Relaxed structures: Ti3TaNb2Ru6

Films of Ti3TaNb2Ru6 with (10-10) faces were cut to different thicknesses. Each has the bulk's composition, and bare surfaces. Indices refer to the conventional cell of the ordered crystal (P-3m1). On the cubic axes of the simpler crystal in which Nb and Ta aren't told apart, (10-10) is of the type {211}. The in-plane lattice was held at the bulk's, and all atoms relaxed.

Ti3TaNb2Ru6 (P-3m1), relaxed in PBEsol:
{"group": "P-3m1", "cell": {"a": 4.375, "c": 10.738}, "sites": [["Nb", "2d", "1/3", "2/3", 0.3339], ["Ru", "2c", 0, 0, 0.2486], ["Ru", "2d", "1/3", "2/3", 0.0824], ["Ru", "2d", "1/3", "2/3", 0.5836], ["Ta", "1a", 0, 0, 0], ["Ti", "1b", 0, 0, 0.5], ["Ti", "2d", "1/3", "2/3", 0.8323]]}

The (10-10) surface of Ti3TaNb2Ru6 (P-3m1), 3.8 Å film, relaxed in r2SCAN:
12
Lattice="4.4018 0 0 0 10.8005 0 0 0 15.526" pbc="T T F"
Nb 0 3.677 6.602
Ti 0 9.063 6.606
Ru 0 1.013 6.732
Ru 0 6.446 6.71
Ru 2.201 2.713 7.703
Ta 2.201 0 7.763
Ti 2.201 5.4 7.763
Ru 2.201 8.087 7.823
Ru 0 4.354 8.816
Ru 0 9.788 8.794
Ti 0 1.737 8.92
Nb 0 7.123 8.924

The (10-10) surface of Ti3TaNb2Ru6 (P-3m1), 3.8 Å film, relaxed in PBEsol:
12
Lattice="4.3748 0 0 0 10.7381 0 0 0 15.526" pbc="T T F"
Nb 0 3.654 6.605
Ti 0 9.001 6.612
Ru 0 1.006 6.734
Ru 0 6.396 6.712
Ru 2.187 2.7 7.703
Ta 2.187 0 7.763
Ti 2.187 5.369 7.763
Ru 2.187 8.038 7.823
Ru 0 4.342 8.814
Ru 0 9.732 8.792
Ti 0 1.737 8.914
Nb 0 7.084 8.921

The (10-10) surface of Ti3TaNb2Ru6 (P-3m1), 7.6 Å film, relaxed in r2SCAN:
24
Lattice="4.4018 0 0 0 10.8005 0 0 0 19.315" pbc="T T F"
Nb 0 3.612 6.551
Ti 0 9.087 6.583
Ru 0 0.883 6.744
Ru 0 6.195 6.734
Ti 2.201 5.445 7.614
Ta 2.201 0.045 7.652
Ru 2.201 2.849 7.763
Ru 2.201 8.245 7.775
Ti 0 1.776 9.011
Ru 0 4.49 9.036
Nb 0 7.193 8.998
Ru 0 9.893 9.064
Ru 2.201 0.907 10.252
Nb 2.201 3.607 10.317
Ru 2.201 6.31 10.279
Ti 2.201 9.024 10.304
Ru 0 2.556 11.54
Ru 0 7.952 11.552
Ti 0 5.355 11.701
Ta 0 10.755 11.663
Ru 2.201 4.605 12.581
Ru 2.201 9.918 12.571
Ti 2.201 1.713 12.732
Nb 2.201 7.188 12.764

The (10-10) surface of Ti3TaNb2Ru6 (P-3m1), 7.6 Å film, relaxed in PBEsol:
24
Lattice="4.3748 0 0 0 10.7381 0 0 0 19.315" pbc="T T F"
Nb 0 3.606 6.576
Ti 0 9.023 6.603
Ru 0 0.9 6.756
Ru 0 6.185 6.75
Ti 2.187 5.424 7.63
Ta 2.187 0.049 7.669
Ru 2.187 2.829 7.762
Ru 2.187 8.191 7.781
Ti 0 1.772 9.012
Ru 0 4.468 9.039
Nb 0 7.159 9.009
Ru 0 9.838 9.066
Ru 2.187 0.9 10.249
Nb 2.187 3.579 10.306
Ru 2.187 6.271 10.276
Ti 2.187 8.966 10.303
Ru 0 2.547 11.534
Ru 0 7.909 11.553
Ta 0 10.689 11.646
Ti 0 5.314 11.685
Ru 2.187 4.553 12.565
Ru 2.187 9.838 12.56
Ti 2.187 1.715 12.712
Nb 2.187 7.132 12.739

The (10-10) surface of Ti3TaNb2Ru6 (P-3m1), 11.4 Å film, relaxed in r2SCAN:
36
Lattice="4.4018 0 0 0 10.8005 0 0 0 23.104" pbc="T T F"
Nb 0 3.609 6.527
Ti 0 9.109 6.569
Ru 0 0.915 6.728
Ru 0 6.209 6.717
Ta 2.201 0.061 7.64
Ti 2.201 5.453 7.595
Ru 2.201 2.854 7.773
Ru 2.201 8.262 7.789
Ti 0 1.786 8.954
Ru 0 4.492 9.022
Nb 0 7.192 8.961
Ru 0 9.887 9.05
Ti 2.201 9.001 10.248
Ru 2.201 0.887 10.279
Nb 2.201 3.605 10.27
Ru 2.201 6.288 10.267
Ta 0 0 11.552
Ru 0 2.694 11.55
Ti 0 5.4 11.552
Ru 0 8.106 11.554
Ru 2.201 4.512 12.837
Nb 2.201 7.196 12.834
Ru 2.201 9.913 12.825
Ti 2.201 1.8 12.856
Ru 0 0.913 14.054
Nb 0 3.609 14.143
Ru 0 6.309 14.082
Ti 0 9.015 14.15
Ru 2.201 2.539 15.315
Ru 2.201 7.946 15.331
Ti 2.201 5.347 15.509
Ta 2.201 10.74 15.464
Ru 0 4.592 16.387
Ru 0 9.886 16.376
Ti 0 1.691 16.535
Nb 0 7.191 16.577

The (10-10) surface of Ti3TaNb2Ru6 (P-3m1), 11.4 Å film, relaxed in PBEsol:
36
Lattice="4.3748 0 0 0 10.7381 0 0 0 23.104" pbc="T T F"
Nb 0 3.611 6.562
Ti 0 9.053 6.605
Ru 0 6.201 6.746
Ru 0 0.938 6.752
Ti 2.187 5.434 7.634
Ta 2.187 0.067 7.676
Ru 2.187 2.838 7.779
Ru 2.187 8.207 7.797
Ti 0 1.785 8.979
Ru 0 4.47 9.029
Nb 0 7.159 8.994
Ru 0 9.833 9.059
Ru 2.187 0.882 10.278
Nb 2.187 3.584 10.283
Ru 2.187 6.253 10.268
Ti 2.187 8.948 10.266
Ru 0 2.68 11.549
Ta 0 0 11.552
Ti 0 5.369 11.552
Ru 0 8.059 11.555
Ti 2.187 1.79 12.838
Ru 2.187 4.485 12.836
Nb 2.187 7.154 12.821
Ru 2.187 9.856 12.826
Ru 0 0.906 14.046
Nb 0 3.58 14.11
Ru 0 6.268 14.075
Ti 0 8.953 14.125
Ru 2.187 2.531 15.307
Ru 2.187 7.9 15.325
Ta 2.187 10.671 15.428
Ti 2.187 5.304 15.47
Ru 0 4.537 16.358
Ru 0 9.8 16.352
Ti 0 1.685 16.499
Nb 0 7.127 16.542
